CdGa2Se2 (R-3m)

CdGa2Se2 was derived from HgGa2Se2 (C2/m) by replacing Hg by Cd.

PBEsol: plane-wave DFT (our DFT code), gave the structure
HSE06: hybrid DFT (our DFT code), relaxed for itself
PET-OMat-S: machine-learned potential, relaxed for itself
r2SCAN: meta-GGA DFT (our DFT code), relaxed for itself

Computing times, on virtual CPUs of a shared AMD EPYC server
Method | k-points | One run
PBEsol (our DFT code) | 8×8×3 | 37 s on 1 CPU
r2SCAN (our DFT code) | 8×8×3 | 38 s on 1 CPU
MS-PBEl (VASP) | 8×8×3 | not given
PBEsol0 (our DFT code) | 4×4×2 | 59 s on 1 CPU
HSE06 (our DFT code) | 4×4×2 | 59 s on 1 CPU
PET-OMat-S | n/a | under 1 s on 1 CPU
One run is the wall time to compute the 5-atom cell from scratch, at fixed geometry with those k-points, plus any analysis of its bands, orbitals and charges, which differs between methods. Semilocal runs correct the energies, forces and stresses of PBEsol0 (our DFT code) and HSE06 (our DFT code) for a coarse k-mesh, and a single run's time leaves them out.

The HSE06 k-mesh is coarse, which can put its gap about 0.05 eV off.

The crystal is trigonal (R-3m). Its primitive cell in POSCAR format:
CdGa2Se2
1.0
3.2183 -1.8582 0.022
3.2183 1.8582 0.022
-2.2201 0 10.8585
Ga Se Cd
2 2 1
Direct
0.4628 0.4628 0.3883
0.5372 0.5372 0.6117
0.2406 0.2406 0.7218
0.7594 0.7594 0.2782
0 0 0

Property | Method and value
Band gap (eV) | PBEsol gives 0.31, HSE06 gives 0.49, r2SCAN gives 0.47
Formation energy (eV/atom) | PBEsol gives −0.300, HSE06 gives −0.440, PET-OMat-S gives −0.374, r2SCAN gives −0.417
Volume per atom (Å³) | PBEsol gives 26.01, HSE06 gives 28.84, PET-OMat-S gives 29.44, r2SCAN gives 27.51
Bulk modulus (GPa) | PBEsol gives 22, PET-OMat-S gives 13, r2SCAN gives 20
Harmonic-mean electron mass (m_e) | PBEsol gives 0.132, HSE06 gives 0.162
Harmonic-mean hole mass (m_e) | PBEsol gives 0.50, HSE06 gives 0.41, r2SCAN gives 0.54
Shear modulus (GPa) | PBEsol gives 10, PET-OMat-S gives 8, r2SCAN gives 10
Highest TO phonon at Γ (cm⁻¹) | PBEsol gives 304, PET-OMat-S gives 293, r2SCAN gives 308

In PBEsol the gap is indirect; the valence edge is mainly Cd s.

At 0 K, PBEsol finds it unstable, with imaginary vibration at the zone centre (down to 35i cm⁻¹), though PBEsol in the program VASP finds no imaginary vibration at the zone centre.